Relaxed structures: Si4C3Ge

One point defect at a time was put into Si4C3Ge: Si vacancy (next to 4 C); C interstitial; Ge interstitial. The perfect cell has 48 atoms. Its lattice was held, and the atoms relaxed.

A neutral Si vacancy (next to 4 C) in Si4C3Ge (Amm2), 48-atom cell, relaxed in r2SCAN:
{"group": "C2", "cell": {"a": 14.454, "b": 9.443, "c": 9.248, "beta": 106.46}, "sites": [["C", "4c", 0.0798, 0.2528, 0.6636], ["C", "4c", 0.0821, 0.7472, 0.163], ["C", "4c", 0.083, 0.504, 0.421], ["C", "4c", 0.0833, 0.7472, 0.6648], ["C", "4c", 0.096, 0.9724, 0.904], ["C", "4c", 0.1013, 0.2746, 0.203], ["C", "4c", 0.2453, 0.7514, 0.4897], ["C", "4c", 0.2477, 0.0041, 0.7474], ["C", "4c", 0.2477, 0.2458, 0.0019], ["Ge", "4c", 0.0829, 0.9931, 0.4112], ["Ge", "4c", 0.0837, 0.4853, 0.9166], ["Ge", "4c", 0.2461, 0.9929, 0.2477], ["Si", "2a", 0, 0.6542, 0], ["Si", "2b", 0, 0.1587, 0.5], ["Si", "2b", 0, 0.6238, 0.5], ["Si", "4c", 0.0109, 0.861, 0.771], ["Si", "4c", 0.0145, 0.3674, 0.2742], ["Si", "4c", 0.1574, 0.3664, 0.5682], ["Si", "4c", 0.1582, 0.8597, 0.0605], ["Si", "4c", 0.1624, 0.1158, 0.836], ["Si", "4c", 0.1653, 0.6233, 0.3303], ["Si", "4c", 0.166, 0.6572, 0.8338], ["Si", "4c", 0.1722, 0.1658, 0.3445], ["Si", "4c", 0.1742, 0.8661, 0.5998], ["Si", "4c", 0.1782, 0.3658, 0.1099]]}

A neutral Si vacancy (next to 4 C) in Si4C3Ge (Amm2), 48-atom cell, relaxed in PBEsol:
{"group": "C2", "cell": {"a": 14.278, "b": 9.477, "c": 9.189, "beta": 105.48}, "sites": [["C", "4c", 0.0798, 0.2523, 0.6642], ["C", "4c", 0.0825, 0.7472, 0.6641], ["C", "4c", 0.0826, 0.7457, 0.1638], ["C", "4c", 0.0833, 0.5046, 0.4212], ["C", "4c", 0.0945, 0.9722, 0.9055], ["C", "4c", 0.1019, 0.2738, 0.203], ["C", "4c", 0.2444, 0.7516, 0.4882], ["C", "4c", 0.2467, 0.0054, 0.7476], ["C", "4c", 0.2473, 0.2456, 0.0008], ["Ge", "4c", 0.0834, 0.9917, 0.4103], ["Ge", "4c", 0.0838, 0.4825, 0.9163], ["Ge", "4c", 0.2464, 0.9916, 0.2473], ["Si", "2a", 0, 0.6546, 0], ["Si", "2b", 0, 0.1593, 0.5], ["Si", "2b", 0, 0.6252, 0.5], ["Si", "4c", 0.0107, 0.86, 0.7719], ["Si", "4c", 0.0152, 0.368, 0.2764], ["Si", "4c", 0.1571, 0.3663, 0.5672], ["Si", "4c", 0.1577, 0.8587, 0.0605], ["Si", "4c", 0.161, 0.1171, 0.8365], ["Si", "4c", 0.1653, 0.6238, 0.3299], ["Si", "4c", 0.1653, 0.6593, 0.8342], ["Si", "4c", 0.1734, 0.1672, 0.3459], ["Si", "4c", 0.1743, 0.8665, 0.6009], ["Si", "4c", 0.1803, 0.3669, 0.1111]]}

A neutral C interstitial in Si4C3Ge (Amm2), 48-atom cell, relaxed in r2SCAN:
49
Lattice="4.7215 -3.3316 -6.4135 4.7215 3.3316 6.4135 0 -6.6632 6.4135" pbc="T T T"
C 4.621 -3.394 -4.808
Si 5.878 -3.329 -3.271
Si 3.463 -4.845 -1.651
Ge 4.71 -6.679 -1.556
C 4.716 -3.32 -1.642
Si 3.402 -1.865 -1.613
C 2.421 -5.038 -0.022
C 7.13 -4.847 -0.015
Si 5.901 -3.278 -0.028
C 2.292 -1.936 -0.045
C 7.073 -1.652 -0.017
Si 1.027 -0.325 0.002
Si 6.204 -6.44 0.065
Si 6.268 0.017 0.339
Ge 4.015 0.083 1.062
Si 3.479 -8.485 1.6
Si 3.466 -4.829 1.616
C 4.739 -3.317 1.598
Si 3.359 -1.966 1.577
Si 8.145 -1.54 1.601
Ge 4.731 -6.655 1.731
Si 6.219 0.014 2.788
C 2.389 -8.317 3.181
C 7.115 -4.972 3.24
Si 1.44 -3.34 3.195
Si 5.939 -3.266 3.202
C 2.355 -1.7 3.194
C 7.095 -1.661 3.17
C 2.453 -4.917 3.266
Si 6.217 -6.619 3.378
Ge 4.715 0.03 4.448
Si 3.598 -4.64 4.818
C 4.828 -3.207 4.781
Si 3.462 -1.756 4.771
Si 3.414 1.819 4.782
Si 8.171 -5.172 4.855
Ge 4.644 -6.632 4.996
Si 6.107 -0.182 6.203
C 7.094 -4.985 6.438
C 2.692 -4.454 6.446
Si 5.968 -3.286 6.425
C 2.39 -5.886 6.524
Ge 4.734 0.016 7.916
Si 3.455 -1.749 8.048
Si 3.582 -4.501 8.105
C 4.881 -3.169 8.102
C 2.384 -4.923 9.597
Si 5.978 -3.262 9.7
C 4.651 -3.375 11.229

A neutral C interstitial in Si4C3Ge (Amm2), 48-atom cell, relaxed in PBEsol:
49
Lattice="4.7385 -3.3399 -6.3098 4.7385 3.3399 6.3098 0 -6.6797 6.3098" pbc="T T T"
C 4.64 -3.4 -4.731
Si 5.907 -3.336 -3.223
Si 3.479 -4.849 -1.626
C 4.736 -3.329 -1.617
Si 3.412 -1.882 -1.588
Ge 4.711 -6.702 -1.518
C 2.433 -5.054 -0.019
C 7.157 -4.855 -0.009
Si 5.922 -3.287 -0.027
C 2.3 -1.937 -0.038
C 7.087 -1.665 -0.019
Si 1.031 -0.339 -0.001
Si 6.241 -6.455 0.079
Si 6.287 0.017 0.296
Ge 4.049 0.077 1.077
Si 3.486 -8.515 1.571
Si 3.477 -4.831 1.59
C 4.76 -3.33 1.575
Si 3.374 -1.981 1.56
Si 8.171 -1.534 1.571
Ge 4.73 -6.674 1.722
Si 6.249 0.015 2.732
C 2.386 -8.332 3.13
Si 1.457 -3.345 3.148
Si 5.967 -3.273 3.147
C 7.114 -1.667 3.123
C 7.137 -4.974 3.184
C 2.458 -4.93 3.218
C 2.358 -1.698 3.151
Si 6.268 -6.636 3.333
Ge 4.715 0.032 4.356
Si 3.619 -4.639 4.732
C 4.848 -3.207 4.711
Si 3.475 -1.767 4.704
Si 3.419 1.827 4.707
Si 8.196 -5.196 4.776
Ge 4.634 -6.65 4.894
Si 6.143 -0.188 6.085
C 7.106 -4.989 6.33
C 2.699 -4.479 6.347
Si 5.992 -3.291 6.323
C 2.406 -5.907 6.399
Ge 4.743 0.027 7.78
Si 3.473 -1.752 7.918
Si 3.612 -4.505 7.989
C 4.903 -3.161 7.973
C 2.384 -4.951 9.433
Si 6.008 -3.265 9.556
C 4.663 -3.388 11.042

A neutral Ge interstitial in Si4C3Ge (Amm2), 48-atom cell, relaxed in r2SCAN:
49
Lattice="4.7215 -3.3316 -6.4135 4.7215 3.3316 6.4135 0 -6.6632 6.4135" pbc="T T T"
C 4.669 -3.365 -4.884
Si 5.797 -3.253 -3.302
Ge 4.72 -6.722 -1.91
Si 3.47 -4.845 -1.603
C 4.683 -3.34 -1.612
Si 3.418 -1.92 -1.601
Si 6.129 -6.386 -0.117
Si 0.964 -0.435 -0.121
C 6.945 -4.745 0.034
Si 5.831 -3.206 0.049
C 2.31 -1.912 0.008
C 7.05 -1.64 -0.014
C 2.485 -5.054 0.08
Ge 4.621 -6.651 1.488
Si 3.463 -8.555 1.589
Si 8.15 -1.503 1.576
Ge 4.556 -0.021 1.577
C 4.796 -3.28 1.678
Si 3.355 -1.923 1.656
Si 3.446 -4.752 1.769
C 7.001 -8.282 3.136
Si 6.113 -6.624 3.12
C 7.153 -5.083 3.142
Si 6.114 -3.322 3.145
C 2.17 -1.422 3.115
Si 1.989 -3.401 3.206
C 7.134 -1.617 3.172
Si 6.101 -0.061 3.214
C 7.066 1.542 3.183
C 2.153 -5.308 3.263
Si 3.007 -1.434 4.726
Si 3.316 1.72 4.75
Ge 4.624 -6.66 4.808
Si 8.193 -5.27 4.77
C 5.458 -3.44 4.817
Si 3.765 -3.571 4.964
Ge 4.704 -0.067 4.962
Ge 2.545 -5.739 5.192
Si 6.16 -6.647 6.428
C 7.2 -5.085 6.423
C 2.784 -4.224 6.357
Si 6.172 -3.402 6.468
Si 6.182 -0.201 6.641
Si 3.496 -4.715 7.998
C 4.8 -3.344 7.973
Si 3.482 -1.839 7.967
Ge 4.69 0 8.34
Si 5.795 -3.502 9.567
C 4.548 -3.535 11.132

A neutral Ge interstitial in Si4C3Ge (Amm2), 48-atom cell, relaxed in PBEsol:
49
Lattice="4.7385 -3.3399 -6.3098 4.7385 3.3399 6.3098 0 -6.6797 6.3098" pbc="T T T"
C 4.685 -3.385 -4.806
Si 5.815 -3.26 -3.249
Ge 4.751 -6.725 -1.842
Si 3.485 -4.851 -1.579
C 4.7 -3.338 -1.588
Si 3.422 -1.928 -1.576
Si 0.968 -0.467 -0.108
Si 6.14 -6.36 -0.043
C 2.313 -1.934 0.002
C 7.079 -1.652 -0.024
C 2.51 -5.097 0.082
C 6.945 -4.712 0.074
Si 5.829 -3.195 0.054
Si 8.198 -1.52 1.539
Ge 4.515 -0.023 1.455
Si 3.495 -8.595 1.577
Ge 4.625 -6.67 1.57
Si 3.348 -1.948 1.639
C 4.783 -3.284 1.668
Si 3.442 -4.775 1.77
C 7.029 -8.314 3.079
Si 6.196 -6.636 3.148
C 7.21 -5.087 3.092
Si 6.144 -3.355 3.086
C 7.162 -1.647 3.109
C 2.161 -1.421 3.053
Si 6.148 -0.086 3.069
C 7.085 1.53 3.121
C 2.151 -5.349 3.199
Si 1.975 -3.419 3.186
Si 8.264 -5.281 4.689
C 5.471 -3.527 4.73
Si 2.98 -1.376 4.676
Si 3.348 1.719 4.66
Ge 4.588 -6.63 4.782
Ge 4.737 -0.066 4.816
Si 3.758 -3.482 4.862
Ge 2.492 -5.711 5.129
C 2.778 -4.188 6.248
Si 6.267 -6.654 6.315
C 7.259 -5.083 6.317
Si 6.197 -3.425 6.363
Si 6.223 -0.232 6.495
C 4.826 -3.362 7.826
Si 3.505 -1.862 7.815
Si 3.497 -4.699 7.861
Ge 4.72 -0.017 8.171
Si 5.827 -3.53 9.4
C 4.578 -3.549 10.942
